Relaxed structures: AuTl2

The amount of Pb in AuTl2 was varied, by putting it in place of one Tl atom in cells of 24 and 6 atoms. In each cell the atoms and the lattice relaxed.

AuTl2 (I4/mcm), relaxed in PBE (Quantum ESPRESSO):
{"group": "I4/mcm", "cell": {"a": 7.482, "c": 5.725}, "sites": [["Au", "4a", 0, 0, 0.25], ["Tl", "8h", 0.1551, 0.3449, 0]]}

Pb substituting for Tl in AuTl2 (I4/mcm), 6.25% Pb, relaxed in PBE (Quantum ESPRESSO):
{"group": "Imm2", "cell": {"a": 10.379, "b": 11.42, "c": 10.802}, "sites": [["Au", "8e", 0.2467, 0.3744, 0.2517], ["Au", "8e", 0.2489, 0.3753, 0.7476], ["Pb", "2b", 0, 0.5, 0.3469], ["Tl", "2a", 0, 0, 0.3491], ["Tl", "2a", 0, 0, 0.6594], ["Tl", "2b", 0, 0.5, 0.6516], ["Tl", "4c", 0.157, 0.5, 0.9988], ["Tl", "4c", 0.1582, 0, 0.9993], ["Tl", "4d", 0, 0.2487, 0.1534], ["Tl", "4d", 0, 0.2503, 0.8472], ["Tl", "8e", 0.1564, 0.2477, 0.4995]]}

Pb substituting for Tl in AuTl2 (I4/mcm), 25% Pb, relaxed in PBE (Quantum ESPRESSO):
6
Lattice="0 0 5.6826 3.7539 3.7539 -2.8413 -3.7303 3.7303 2.8413" pbc="T T T"
Au 3.746 3.746 -1.421
Pb 1.176 4.907 0
Au 3.746 3.746 1.421
Tl 1.161 2.608 2.841
Tl -1.122 4.891 2.841
Tl -1.152 2.579 5.683
